Relaxed structures: TaNiGe

Films of TaNiGe with (010) faces were cut to different thicknesses. Each has the bulk's composition, and bare surfaces. The in-plane lattice was held at the bulk's, and all atoms relaxed.

TaNiGe (Pnma), relaxed in PBEsol:
{"group": "Pnma", "cell": {"a": 6.218, "b": 3.749, "c": 7.116}, "sites": [["Ge", "4c", 0.2152, 0.75, 0.6126], ["Ni", "4c", 0.1646, 0.25, 0.4265], ["Ta", "4c", 0.0145, 0.25, 0.8217]]}

TaNiGe (Pnma), relaxed in r2SCAN+rVV10:
{"group": "Pnma", "cell": {"a": 6.239, "b": 3.741, "c": 7.124}, "sites": [["Ge", "4c", 0.2144, 0.75, 0.6128], ["Ni", "4c", 0.1639, 0.25, 0.4261], ["Ta", "4c", 0.0142, 0.25, 0.8228]]}

The (010) surface of TaNiGe (Pnma), 3.7 Å film, relaxed in r2SCAN:
12
Lattice="7.1484 0 0 0 6.2591 0 0 0 14.8744" pbc="T T F"
Ge 0.222 1.796 6.154
Ge 3.352 4.925 6.154
Ni 3.283 1.126 6.356
Ni 0.291 4.256 6.356
Ta 5.604 0.017 7.154
Ta 5.118 3.146 7.154
Ta 2.03 3.113 7.72
Ta 1.544 6.242 7.72
Ni 6.857 2.004 8.518
Ni 3.865 5.133 8.518
Ge 3.796 1.334 8.72
Ge 6.926 4.464 8.72

The (010) surface of TaNiGe (Pnma), 3.7 Å film, relaxed in PBEsol:
12
Lattice="7.116 0 0 0 6.2179 0 0 0 14.8744" pbc="T T F"
Ge 0.255 1.806 6.16
Ge 3.303 4.915 6.16
Ni 3.242 1.152 6.371
Ni 0.316 4.261 6.371
Ta 5.592 0.013 7.106
Ta 5.082 3.122 7.106
Ta 2.034 3.096 7.768
Ta 1.524 6.205 7.768
Ni 6.8 1.957 8.504
Ni 3.874 5.066 8.504
Ge 3.813 1.303 8.714
Ge 6.861 4.412 8.714

The (010) surface of TaNiGe (Pnma), 3.7 Å film, relaxed in r2SCAN+rVV10:
12
Lattice="7.1243 0 0 0 6.2385 0 0 0 14.8744" pbc="T T F"
Ge 0.235 1.793 6.155
Ge 3.327 4.912 6.155
Ni 3.262 1.13 6.36
Ni 0.3 4.249 6.36
Ta 5.586 0.013 7.137
Ta 5.101 3.133 7.137
Ta 2.024 3.106 7.738
Ta 1.538 6.225 7.738
Ni 6.824 1.989 8.515
Ni 3.862 5.108 8.515
Ge 3.797 1.326 8.72
Ge 6.89 4.445 8.72

The (010) surface of TaNiGe (Pnma), 5.6 Å film, relaxed in r2SCAN:
18
Lattice="7.1484 0 0 0 6.2591 0 0 0 16.7488" pbc="T T F"
Ge 0.505 1.712 6.183
Ge 3.069 4.841 6.183
Ni 2.847 0.943 6.521
Ni 0.727 4.073 6.521
Ta 5.544 0.056 6.682
Ta 5.179 3.186 6.682
Ta 1.366 0.137 8.374
Ge 4.142 1.465 8.374
Ni 6.749 2.139 8.374
Ta 2.208 3.266 8.374
Ge 6.581 4.595 8.374
Ni 3.974 5.269 8.374
Ta 5.544 0.056 10.067
Ta 5.179 3.186 10.067
Ni 2.847 0.943 10.228
Ni 0.727 4.073 10.228
Ge 0.505 1.712 10.566
Ge 3.069 4.841 10.566

The (010) surface of TaNiGe (Pnma), 5.6 Å film, relaxed in PBEsol:
18
Lattice="7.116 0 0 0 6.2179 0 0 0 16.7488" pbc="T T F"
Ge 0.515 1.708 6.192
Ge 3.043 4.817 6.192
Ni 2.848 0.97 6.515
Ni 0.71 4.079 6.515
Ta 5.531 0.046 6.685
Ta 5.143 3.155 6.685
Ta 1.365 0.116 8.374
Ge 4.133 1.437 8.374
Ni 6.719 2.103 8.374
Ta 2.193 3.225 8.374
Ge 6.541 4.546 8.374
Ni 3.955 5.212 8.374
Ta 5.531 0.046 10.063
Ta 5.143 3.155 10.063
Ni 2.848 0.97 10.233
Ni 0.71 4.079 10.233
Ge 0.515 1.708 10.557
Ge 3.043 4.817 10.557

The (010) surface of TaNiGe (Pnma), 5.6 Å film, relaxed in r2SCAN+rVV10:
18
Lattice="7.1243 0 0 0 6.2385 0 0 0 16.7488" pbc="T T F"
Ge 0.508 1.709 6.187
Ge 3.054 4.828 6.187
Ni 2.845 0.952 6.519
Ni 0.718 4.071 6.519
Ta 5.529 0.051 6.679
Ta 5.157 3.17 6.679
Ta 1.367 0.13 8.374
Ge 4.131 1.454 8.374
Ni 6.721 2.125 8.374
Ta 2.195 3.249 8.374
Ge 6.555 4.573 8.374
Ni 3.966 5.245 8.374
Ta 5.529 0.051 10.07
Ta 5.157 3.17 10.07
Ni 2.845 0.952 10.23
Ni 0.718 4.071 10.23
Ge 0.508 1.709 10.561
Ge 3.054 4.828 10.561

The (010) surface of TaNiGe (Pnma), 7.5 Å film, relaxed in r2SCAN:
24
Lattice="7.1484 0 0 0 6.2591 0 0 0 18.6232" pbc="T T F"
Ge 0.567 1.732 6.249
Ge 3.007 4.862 6.249
Ta 5.646 0.085 6.626
Ta 5.077 3.214 6.626
Ni 3.066 0.983 6.657
Ni 0.508 4.112 6.657
Ta 2.295 3.031 8.122
Ta 1.279 6.161 8.122
Ni 6.678 2.221 8.391
Ni 4.045 5.351 8.391
Ge 4.451 1.471 8.494
Ge 6.272 4.6 8.494
Ge 0.877 1.659 10.129
Ge 2.698 4.788 10.129
Ni 3.104 0.909 10.232
Ni 0.47 4.038 10.232
Ta 5.869 0.098 10.501
Ta 4.854 3.228 10.501
Ni 6.64 2.147 11.966
Ta 2.071 3.045 11.997
Ni 4.082 5.276 11.966
Ta 1.503 6.174 11.997
Ge 4.141 1.397 12.374
Ge 6.581 4.527 12.374

The (010) surface of TaNiGe (Pnma), 7.5 Å film, relaxed in PBEsol:
24
Lattice="7.116 0 0 0 6.2179 0 0 0 18.6232" pbc="T T F"
Ge 0.591 1.712 6.251
Ge 2.967 4.821 6.251
Ta 5.633 0.08 6.63
Ni 3.056 0.977 6.648
Ta 5.041 3.189 6.63
Ni 0.502 4.086 6.648
Ta 2.283 3.009 8.15
Ta 1.275 6.118 8.15
Ni 6.658 2.184 8.383
Ni 4.016 5.293 8.383
Ge 4.432 1.445 8.487
Ge 6.242 4.554 8.487
Ge 0.874 1.664 10.136
Ge 2.684 4.773 10.136
Ni 3.1 0.925 10.24
Ni 0.458 4.034 10.24
Ta 5.841 0.1 10.474
Ta 4.833 3.209 10.474
Ni 6.614 2.132 11.975
Ta 2.075 3.029 11.993
Ni 4.06 5.241 11.975
Ta 1.483 6.138 11.993
Ge 4.149 1.397 12.372
Ge 6.525 4.506 12.372

The (010) surface of TaNiGe (Pnma), 7.5 Å film, relaxed in r2SCAN+rVV10:
24
Lattice="7.1243 0 0 0 6.2385 0 0 0 18.6232" pbc="T T F"
Ge 0.572 1.725 6.25
Ge 2.99 4.844 6.25
Ta 5.628 0.081 6.627
Ta 5.058 3.2 6.627
Ni 3.055 0.981 6.655
Ni 0.507 4.1 6.655
Ta 2.284 3.023 8.133
Ta 1.278 6.142 8.133
Ni 6.657 2.207 8.39
Ni 4.029 5.326 8.39
Ge 4.433 1.46 8.491
Ge 6.254 4.579 8.491
Ge 0.871 1.659 10.132
Ge 2.691 4.778 10.132
Ni 3.095 0.912 10.233
Ni 0.467 4.032 10.233
Ta 5.846 0.097 10.49
Ta 4.84 3.216 10.49
Ni 6.617 2.139 11.968
Ta 2.066 3.038 11.996
Ni 4.069 5.258 11.968
Ta 1.496 6.157 11.996
Ge 4.134 1.394 12.373
Ge 6.552 4.514 12.373
